Relaxed structures: Na2Cu2SeTe

In Na2Cu2SeTe, every Na atom was replaced by Li, K or Rb. Each began in the structure of Na2Cu2SeTe, and the atoms and the lattice relaxed within its symmetry.

Na2Cu2SeTe (P-6m2), relaxed in PBEsol (VASP):
{"group": "P-6m2", "cell": {"a": 4.235, "c": 8.374}, "sites": [["Cu", "1c", "1/3", "2/3", 0], ["Cu", "1f", "2/3", "1/3", 0.5], ["Na", "2g", 0, 0, 0.2378], ["Se", "1e", "2/3", "1/3", 0], ["Te", "1d", "1/3", "2/3", 0.5]]}

Na2Cu2SeTe (P-6m2), relaxed in r2SCAN (VASP):
{"group": "P-6m2", "cell": {"a": 4.262, "c": 8.332}, "sites": [["Cu", "1c", "1/3", "2/3", 0], ["Cu", "1f", "2/3", "1/3", 0.5], ["Na", "2g", 0, 0, 0.2378], ["Se", "1e", "2/3", "1/3", 0], ["Te", "1d", "1/3", "2/3", 0.5]]}

Na2Cu2SeTe (P-6m2), relaxed in OFR2 (VASP):
{"group": "P-6m2", "cell": {"a": 4.23, "c": 8.195}, "sites": [["Cu", "1c", "1/3", "2/3", 0], ["Cu", "1f", "2/3", "1/3", 0.5], ["Na", "2g", 0, 0, 0.2378], ["Se", "1e", "2/3", "1/3", 0], ["Te", "1d", "1/3", "2/3", 0.5]]}

Na2Cu2SeTe (P-6m2), relaxed in WC (SIESTA):
{"group": "P-6m2", "cell": {"a": 4.287, "c": 8.2}, "sites": [["Cu", "1c", "1/3", "2/3", 0], ["Cu", "1f", "2/3", "1/3", 0.5], ["Na", "2g", 0, 0, 0.2392], ["Se", "1e", "2/3", "1/3", 0], ["Te", "1d", "1/3", "2/3", 0.5]]}

Li2Cu2SeTe (P-6m2), unstable to distortion according to a learned potential, relaxed in PBEsol (VASP):
{"group": "P-6m2", "cell": {"a": 4.206, "c": 7.022}, "sites": [["Cu", "1c", "1/3", "2/3", 0], ["Cu", "1f", "2/3", "1/3", 0.5], ["Li", "2g", 0, 0, 0.2364], ["Se", "1e", "2/3", "1/3", 0], ["Te", "1d", "1/3", "2/3", 0.5]]}

Li2Cu2SeTe (P-6m2), unstable to distortion according to a learned potential, relaxed in r2SCAN (VASP):
{"group": "P-6m2", "cell": {"a": 4.216, "c": 7.235}, "sites": [["Cu", "1c", "1/3", "2/3", 0], ["Cu", "1f", "2/3", "1/3", 0.5], ["Li", "2g", 0, 0, 0.2355], ["Se", "1e", "2/3", "1/3", 0], ["Te", "1d", "1/3", "2/3", 0.5]]}

Li2Cu2SeTe (P-6m2), unstable to distortion according to a learned potential, relaxed in OFR2 (VASP):
{"group": "P-6m2", "cell": {"a": 4.199, "c": 7.072}, "sites": [["Cu", "1c", "1/3", "2/3", 0], ["Cu", "1f", "2/3", "1/3", 0.5], ["Li", "2g", 0, 0, 0.2334], ["Se", "1e", "2/3", "1/3", 0], ["Te", "1d", "1/3", "2/3", 0.5]]}

Li2Cu2SeTe (P-6m2), unstable to distortion according to a learned potential, relaxed in WC (SIESTA) (doubtful: it relaxed to a cell whose proportions differ from the given one's by over 8%):
{"group": "P-6m2", "cell": {"a": 4.283, "c": 6.71}, "sites": [["Cu", "1c", "1/3", "2/3", 0], ["Cu", "1f", "2/3", "1/3", 0.5], ["Li", "2g", 0, 0, 0.2372], ["Se", "1e", "2/3", "1/3", 0], ["Te", "1d", "1/3", "2/3", 0.5]]}

K2Cu2SeTe (P-6m2), relaxed in PBEsol (VASP):
{"group": "P-6m2", "cell": {"a": 4.278, "c": 9.807}, "sites": [["Cu", "1c", "1/3", "2/3", 0], ["Cu", "1f", "2/3", "1/3", 0.5], ["K", "2g", 0, 0, 0.2396], ["Se", "1e", "2/3", "1/3", 0], ["Te", "1d", "1/3", "2/3", 0.5]]}

K2Cu2SeTe (P-6m2), relaxed in r2SCAN (VASP):
{"group": "P-6m2", "cell": {"a": 4.317, "c": 9.837}, "sites": [["Cu", "1c", "1/3", "2/3", 0], ["Cu", "1f", "2/3", "1/3", 0.5], ["K", "2g", 0, 0, 0.2397], ["Se", "1e", "2/3", "1/3", 0], ["Te", "1d", "1/3", "2/3", 0.5]]}

K2Cu2SeTe (P-6m2), relaxed in OFR2 (VASP):
{"group": "P-6m2", "cell": {"a": 4.278, "c": 9.67}, "sites": [["Cu", "1c", "1/3", "2/3", 0], ["Cu", "1f", "2/3", "1/3", 0.5], ["K", "2g", 0, 0, 0.2399], ["Se", "1e", "2/3", "1/3", 0], ["Te", "1d", "1/3", "2/3", 0.5]]}

K2Cu2SeTe (P-6m2), relaxed in WC (SIESTA):
{"group": "P-6m2", "cell": {"a": 4.326, "c": 9.63}, "sites": [["Cu", "1c", "1/3", "2/3", 0], ["Cu", "1f", "2/3", "1/3", 0.5], ["K", "2g", 0, 0, 0.2403], ["Se", "1e", "2/3", "1/3", 0], ["Te", "1d", "1/3", "2/3", 0.5]]}

Rb2Cu2SeTe (P-6m2), relaxed in PBEsol (VASP):
{"group": "P-6m2", "cell": {"a": 4.3, "c": 10.428}, "sites": [["Cu", "1c", "1/3", "2/3", 0], ["Cu", "1f", "2/3", "1/3", 0.5], ["Rb", "2g", 0, 0, 0.2399], ["Se", "1e", "2/3", "1/3", 0], ["Te", "1d", "1/3", "2/3", 0.5]]}

Rb2Cu2SeTe (P-6m2), relaxed in r2SCAN (VASP):
{"group": "P-6m2", "cell": {"a": 4.343, "c": 10.522}, "sites": [["Cu", "1c", "1/3", "2/3", 0], ["Cu", "1f", "2/3", "1/3", 0.5], ["Rb", "2g", 0, 0, 0.2403], ["Se", "1e", "2/3", "1/3", 0], ["Te", "1d", "1/3", "2/3", 0.5]]}

Rb2Cu2SeTe (P-6m2), relaxed in OFR2 (VASP):
{"group": "P-6m2", "cell": {"a": 4.303, "c": 10.362}, "sites": [["Cu", "1c", "1/3", "2/3", 0], ["Cu", "1f", "2/3", "1/3", 0.5], ["Rb", "2g", 0, 0, 0.2402], ["Se", "1e", "2/3", "1/3", 0], ["Te", "1d", "1/3", "2/3", 0.5]]}

Rb2Cu2SeTe (P-6m2), relaxed in WC (SIESTA):
{"group": "P-6m2", "cell": {"a": 4.349, "c": 10.256}, "sites": [["Cu", "1c", "1/3", "2/3", 0], ["Cu", "1f", "2/3", "1/3", 0.5], ["Rb", "2g", 0, 0, 0.2405], ["Se", "1e", "2/3", "1/3", 0], ["Te", "1d", "1/3", "2/3", 0.5]]}
